Relaxed structures: Mg4YAg

In Mg4YAg, one Mg atom in 16 (next to 2 Ag, 8 Mg and 2 Y) was replaced by Ca or Zn. All runs used one cell of 24 atoms, in which the atoms and the lattice relaxed.

Mg4YAg (Pmma), relaxed in PBEsol (our DFT code):
{"group": "Pmma", "cell": {"a": 8.777, "b": 4.078, "c": 7.633}, "sites": [["Ag", "2f", 0.25, 0.5, 0.7928], ["Mg", "2b", 0, 0.5, 0], ["Mg", "2e", 0.25, 0, 0.0604], ["Mg", "4i", 0.0523, 0, 0.6879], ["Y", "2f", 0.25, 0.5, 0.3946]]}

Mg4YAg (Pmma), relaxed in optPBE-vdW (VASP):
{"group": "Pmma", "cell": {"a": 8.856, "b": 4.104, "c": 7.727}, "sites": [["Ag", "2f", 0.25, 0.5, 0.7927], ["Mg", "2b", 0, 0.5, 0], ["Mg", "2e", 0.25, 0, 0.0625], ["Mg", "4i", 0.0502, 0, 0.6876], ["Y", "2f", 0.25, 0.5, 0.3935]]}

Mg4YAg (Pmma), relaxed in r2SCAN+D3(BJ)-ATM (our DFT code):
{"group": "Pmma", "cell": {"a": 8.749, "b": 4.096, "c": 7.65}, "sites": [["Ag", "2e", 0.25, 0, 0.7927], ["Mg", "2a", 0, 0, 0], ["Mg", "2f", 0.25, 0.5, 0.0584], ["Mg", "4j", 0.0524, 0.5, 0.6896], ["Y", "2e", 0.25, 0, 0.3933]]}

Mg4YAg (Pmma), relaxed in HSE06 (our DFT code):
{"group": "Pmma", "cell": {"a": 8.854, "b": 4.099, "c": 7.749}, "sites": [["Ag", "2f", 0.25, 0.5, 0.7933], ["Mg", "2b", 0, 0.5, 0], ["Mg", "2e", 0.25, 0, 0.0612], ["Mg", "4i", 0.0513, 0, 0.6884], ["Y", "2f", 0.25, 0.5, 0.3929]]}

Ca substituting for Mg (next to 2 Ag, 8 Mg and 2 Y) in Mg4YAg (Pmma), 1 in 16, relaxed in r2SCAN (our DFT code):
{"group": "Amm2", "cell": {"a": 8.86, "b": 8.29, "c": 15.617}, "sites": [["Ag", "4d", 0, 0.248, 0.1452], ["Ag", "4e", 0.5, 0.2369, 0.355], ["Ca", "2b", 0.5, 0, 0.7251], ["Mg", "2a", 0, 0, 0.2805], ["Mg", "2a", 0, 0, 0.7765], ["Mg", "2b", 0.5, 0, 0.2174], ["Mg", "4c", 0.1911, 0, 0.5935], ["Mg", "4c", 0.1954, 0, 0.0933], ["Mg", "4c", 0.298, 0, 0.4077], ["Mg", "4c", 0.3023, 0, 0.9068], ["Mg", "8f", 0.2427, 0.2367, 0.2524], ["Y", "4d", 0, 0.2474, 0.9462], ["Y", "4e", 0.5, 0.2441, 0.0478]]}

Ca substituting for Mg (next to 2 Ag, 8 Mg and 2 Y) in Mg4YAg (Pmma), 1 in 16, relaxed in PBEsol (our DFT code):
{"group": "Amm2", "cell": {"a": 8.868, "b": 8.168, "c": 15.501}, "sites": [["Ag", "4d", 0, 0.247, 0.1456], ["Ag", "4e", 0.5, 0.2352, 0.3548], ["Ca", "2b", 0.5, 0, 0.7247], ["Mg", "2a", 0, 0, 0.2819], ["Mg", "2a", 0, 0, 0.7775], ["Mg", "2b", 0.5, 0, 0.2155], ["Mg", "4c", 0.1923, 0, 0.5934], ["Mg", "4c", 0.1975, 0, 0.0922], ["Mg", "4c", 0.2957, 0, 0.4089], ["Mg", "4c", 0.3029, 0, 0.9069], ["Mg", "8f", 0.2434, 0.2376, 0.2522], ["Y", "4d", 0, 0.2466, 0.9471], ["Y", "4e", 0.5, 0.2457, 0.047]]}

Ca substituting for Mg (next to 2 Ag, 8 Mg and 2 Y) in Mg4YAg (Pmma), 1 in 16, relaxed in optPBE-vdW (VASP):
{"group": "Amm2", "cell": {"a": 8.979, "b": 8.172, "c": 15.742}, "sites": [["Ag", "4d", 0, 0.2458, 0.1455], ["Ag", "4e", 0.5, 0.2319, 0.3548], ["Ca", "2b", 0.5, 0, 0.7249], ["Mg", "2a", 0, 0, 0.2843], ["Mg", "2a", 0, 0, 0.7783], ["Mg", "2b", 0.5, 0, 0.2128], ["Mg", "4c", 0.1949, 0, 0.5936], ["Mg", "4c", 0.2011, 0, 0.0914], ["Mg", "4c", 0.2911, 0, 0.4095], ["Mg", "4c", 0.3016, 0, 0.9068], ["Mg", "8f", 0.2431, 0.2361, 0.2521], ["Y", "4d", 0, 0.2442, 0.9468], ["Y", "4e", 0.5, 0.2484, 0.0471]]}

Ca substituting for Mg (next to 2 Ag, 8 Mg and 2 Y) in Mg4YAg (Pmma), 1 in 16, relaxed in r2SCAN+D3(BJ)-ATM (our DFT code):
{"group": "Amm2", "cell": {"a": 8.823, "b": 8.222, "c": 15.549}, "sites": [["Ag", "4d", 0, 0.2475, 0.1453], ["Ag", "4e", 0.5, 0.2359, 0.3551], ["Ca", "2b", 0.5, 0, 0.7253], ["Mg", "2a", 0, 0, 0.2807], ["Mg", "2a", 0, 0, 0.7765], ["Mg", "2b", 0.5, 0, 0.2169], ["Mg", "4c", 0.1916, 0, 0.5935], ["Mg", "4c", 0.1966, 0, 0.0932], ["Mg", "4c", 0.2965, 0, 0.4078], ["Mg", "4c", 0.3022, 0, 0.9068], ["Mg", "8f", 0.2428, 0.2367, 0.2522], ["Y", "4d", 0, 0.2469, 0.9461], ["Y", "4e", 0.5, 0.2455, 0.048]]}

Ca substituting for Mg (next to 2 Ag, 8 Mg and 2 Y) in Mg4YAg (Pmma), 1 in 16, relaxed in HSE06 (our DFT code):
{"group": "Amm2", "cell": {"a": 9.063, "b": 8.015, "c": 15.937}, "sites": [["Ag", "4d", 0, 0.2399, 0.147], ["Ag", "4e", 0.5, 0.2237, 0.3537], ["Ca", "2b", 0.5, 0, 0.7256], ["Mg", "2a", 0, 0, 0.2865], ["Mg", "2a", 0, 0, 0.7781], ["Mg", "2b", 0.5, 0, 0.2104], ["Mg", "4c", 0.1923, 0, 0.5944], ["Mg", "4c", 0.2044, 0, 0.0903], ["Mg", "4c", 0.2879, 0, 0.4105], ["Mg", "4c", 0.3038, 0, 0.9056], ["Mg", "8f", 0.243, 0.2339, 0.2527], ["Y", "4d", 0, 0.242, 0.9478], ["Y", "4e", 0.5, 0.2484, 0.545]]}

Zn substituting for Mg (next to 2 Ag, 8 Mg and 2 Y) in Mg4YAg (Pmma), 1 in 16, relaxed in r2SCAN (our DFT code):
{"group": "Amm2", "cell": {"a": 8.738, "b": 8.157, "c": 15.35}, "sites": [["Ag", "4d", 0, 0.2489, 0.6485], ["Ag", "4e", 0.5, 0.2437, 0.8546], ["Mg", "2a", 0, 0, 0.2791], ["Mg", "2a", 0, 0, 0.7815], ["Mg", "2b", 0.5, 0, 0.2224], ["Mg", "4c", 0.1963, 0, 0.5929], ["Mg", "4c", 0.1986, 0, 0.0976], ["Mg", "4c", 0.3029, 0, 0.908], ["Mg", "4c", 0.3035, 0, 0.4029], ["Mg", "8f", 0.2583, 0.236, 0.7478], ["Y", "4d", 0, 0.25, 0.4476], ["Y", "4e", 0.5, 0.2438, 0.5565], ["Zn", "2b", 0.5, 0, 0.7085]]}

Zn substituting for Mg (next to 2 Ag, 8 Mg and 2 Y) in Mg4YAg (Pmma), 1 in 16, relaxed in PBEsol (our DFT code):
{"group": "Amm2", "cell": {"a": 8.734, "b": 8.057, "c": 15.245}, "sites": [["Ag", "4d", 0, 0.2491, 0.6485], ["Ag", "4e", 0.5, 0.2426, 0.8543], ["Mg", "2a", 0, 0, 0.2802], ["Mg", "2a", 0, 0, 0.7826], ["Mg", "2b", 0.5, 0, 0.2216], ["Mg", "4c", 0.1971, 0, 0.5918], ["Mg", "4c", 0.1994, 0, 0.0968], ["Mg", "4c", 0.3014, 0, 0.909], ["Mg", "4c", 0.3033, 0, 0.4037], ["Mg", "8f", 0.2583, 0.2358, 0.7476], ["Y", "4d", 0, 0.2498, 0.4482], ["Y", "4e", 0.5, 0.2431, 0.5562], ["Zn", "2b", 0.5, 0, 0.7082]]}

Zn substituting for Mg (next to 2 Ag, 8 Mg and 2 Y) in Mg4YAg (Pmma), 1 in 16, relaxed in optPBE-vdW (VASP):
{"group": "Amm2", "cell": {"a": 8.789, "b": 8.14, "c": 15.466}, "sites": [["Ag", "4d", 0, 0.2489, 0.6487], ["Ag", "4e", 0.5, 0.245, 0.8558], ["Mg", "2a", 0, 0, 0.281], ["Mg", "2a", 0, 0, 0.7838], ["Mg", "2b", 0.5, 0, 0.2208], ["Mg", "4c", 0.198, 0, 0.5913], ["Mg", "4c", 0.2006, 0, 0.0968], ["Mg", "4c", 0.2996, 0, 0.9094], ["Mg", "4c", 0.3007, 0, 0.404], ["Mg", "8f", 0.2588, 0.2357, 0.7478], ["Y", "4d", 0, 0.2492, 0.4477], ["Y", "4e", 0.5, 0.2462, 0.5562], ["Zn", "2b", 0.5, 0, 0.7039]]}

Zn substituting for Mg (next to 2 Ag, 8 Mg and 2 Y) in Mg4YAg (Pmma), 1 in 16, relaxed in r2SCAN+D3(BJ)-ATM (our DFT code):
{"group": "Amm2", "cell": {"a": 8.698, "b": 8.1, "c": 15.282}, "sites": [["Ag", "4d", 0, 0.2486, 0.6485], ["Ag", "4e", 0.5, 0.243, 0.8544], ["Mg", "2a", 0, 0, 0.2791], ["Mg", "2a", 0, 0, 0.7818], ["Mg", "2b", 0.5, 0, 0.2224], ["Mg", "4c", 0.1975, 0, 0.5929], ["Mg", "4c", 0.199, 0, 0.0976], ["Mg", "4c", 0.3016, 0, 0.9081], ["Mg", "4c", 0.3034, 0, 0.4029], ["Mg", "8f", 0.2581, 0.2362, 0.7479], ["Y", "4d", 0, 0.2494, 0.4475], ["Y", "4e", 0.5, 0.2445, 0.5565], ["Zn", "2b", 0.5, 0, 0.7085]]}

Zn substituting for Mg (next to 2 Ag, 8 Mg and 2 Y) in Mg4YAg (Pmma), 1 in 16, relaxed in HSE06 (our DFT code):
{"group": "Amm2", "cell": {"a": 8.808, "b": 8.112, "c": 15.484}, "sites": [["Ag", "4d", 0, 0.2482, 0.6487], ["Ag", "4e", 0.5, 0.2421, 0.8538], ["Mg", "2a", 0, 0, 0.2803], ["Mg", "2a", 0, 0, 0.7832], ["Mg", "2b", 0.5, 0, 0.2213], ["Mg", "4c", 0.1987, 0, 0.5922], ["Mg", "4c", 0.1993, 0, 0.0969], ["Mg", "4c", 0.2998, 0, 0.9088], ["Mg", "4c", 0.3031, 0, 0.4036], ["Mg", "8f", 0.2574, 0.2369, 0.7479], ["Y", "4d", 0, 0.2487, 0.4473], ["Y", "4e", 0.5, 0.2458, 0.5564], ["Zn", "2b", 0.5, 0, 0.7075]]}
